Relaxed structures: RuCo2Ni2

Films of RuCo2Ni2 were cut with (001) or (100) faces. Each has the bulk's composition, and bare surfaces. Indices refer to the conventional cell of the ordered crystal (C2/m). The in-plane lattice was held at the bulk's, and all atoms relaxed.

The (001) surface of RuCo2Ni2 (C2/m), 10.6 Å film, spin-polarized, relaxed in r2SCAN:
10
Lattice="2.4966 0 0 -1.2483 4.1978 0 0 0 22.6443" pbc="T T F"
Co 0 2.655 6.545
Ni 1.248 0.743 7.458
Ru 1.248 3.048 8.63
Ni 0 1.111 9.711
Co 0 3.438 10.9
Co 1.248 1.549 11.745
Ni 1.248 3.876 12.933
Ru 0 1.938 14.015
Ni 1.248 0.046 15.186
Co 1.248 2.331 16.099

The (001) surface of RuCo2Ni2 (C2/m), 10.6 Å film, spin-polarized, relaxed in PBEsol:
10
Lattice="2.5065 0 0 -1.2533 4.1472 0 0 0 22.6443" pbc="T T F"
Co 0 2.608 6.637
Ni 1.253 0.754 7.528
Ru 1.253 3.039 8.67
Ni 0 1.129 9.752
Co 0 3.395 10.85
Co 1.253 1.531 11.794
Ni 1.253 3.797 12.893
Ru 0 1.887 13.974
Ni 1.253 0.025 15.116
Co 1.253 2.319 16.008

The (100) surface of RuCo2Ni2 (C2/m), 10.8 Å film, spin-polarized, relaxed in r2SCAN:
15
Lattice="6.191 0 0 0 2.4966 0 0 0 23.036" pbc="T T F"
Ni 6.186 0 6.549
Co 4.256 1.248 7.156
Ru 2.138 0 7.789
Co 6.19 1.248 8.636
Ni 4.191 0 9.306
Ni 2.095 1.248 10.024
Co 0.106 0 10.795
Ru 4.165 1.248 11.518
Co 2.032 0 12.241
Ni 0.043 1.248 13.012
Ni 4.139 0 13.73
Co 2.139 1.248 14.4
Ru 0 0 15.247
Co 4.073 1.248 15.88
Ni 2.143 0 16.487
